Relaxed structures: Ga6AlSb7

In Ga6AlSb7, every Ga atom was replaced by B or In. Each began in the structure of Ga6AlSb7, and the atoms and the lattice relaxed within its symmetry.

In6AlSb7 (R3), held on the lattice of Ga6AlSb7, relaxed in PBE (Quantum ESPRESSO):
{"group": "R3", "cell": {"a": 11.631, "c": 10.763}, "sites": [["Al", "3a", 0, 0, 0.8578], ["In", "9b", 0.0484, 0.8101, 0.5287], ["In", "9b", 0.1438, 0.4279, 0.8519], ["Sb", "3a", 0, 0, 0.0953], ["Sb", "9b", 0.0427, 0.8164, 0.7809], ["Sb", "9b", 0.1448, 0.4298, 0.1042]]}
